Relaxed structures: Si5C4Ge

In Si5C4Ge, every Si atom was replaced by Sn or Pb. Each began in the structure of Si5C4Ge, and the atoms and the lattice relaxed within its symmetry.

Si5C4Ge (R3m), unstable to distortion according to a learned potential, relaxed in LDA (VASP):
{"group": "R3m", "cell": {"a": 3.039, "c": 44.307}, "sites": [["C", "3a", 0, 0, 0.015], ["C", "3a", 0, 0, 0.1849], ["C", "3a", 0, 0, 0.4049], ["C", "3a", 0, 0, 0.7949], ["Ge", "3a", 0, 0, 0.5886], ["Si", "3a", 0, 0, 0.1424], ["Si", "3a", 0, 0, 0.3623], ["Si", "3a", 0, 0, 0.5326], ["Si", "3a", 0, 0, 0.7524], ["Si", "3a", 0, 0, 0.972]]}

Sn5C4Ge (R3m), unstable to distortion according to a learned potential, relaxed in LDA (VASP):
{"group": "R3m", "cell": {"a": 3.531, "c": 48.861}, "sites": [["C", "3a", 0, 0, 0.011], ["C", "3a", 0, 0, 0.1886], ["C", "3a", 0, 0, 0.4034], ["C", "3a", 0, 0, 0.796], ["Ge", "3a", 0, 0, 0.5934], ["Sn", "3a", 0, 0, 0.1442], ["Sn", "3a", 0, 0, 0.3589], ["Sn", "3a", 0, 0, 0.5372], ["Sn", "3a", 0, 0, 0.7516], ["Sn", "3a", 0, 0, 0.9658]]}

Pb5C4Ge (R3m), unstable to distortion according to a learned potential, relaxed in LDA (VASP):
{"group": "R3m", "cell": {"a": 3.793, "c": 48.665}, "sites": [["C", "3a", 0, 0, 0.2025], ["C", "3a", 0, 0, 0.5976], ["C", "3a", 0, 0, 0.8073], ["C", "3a", 0, 0, 0.993], ["Ge", "3a", 0, 0, 0.4026], ["Pb", "3a", 0, 0, 0.0392], ["Pb", "3a", 0, 0, 0.2494], ["Pb", "3a", 0, 0, 0.4594], ["Pb", "3a", 0, 0, 0.6443], ["Pb", "3a", 0, 0, 0.8546]]}
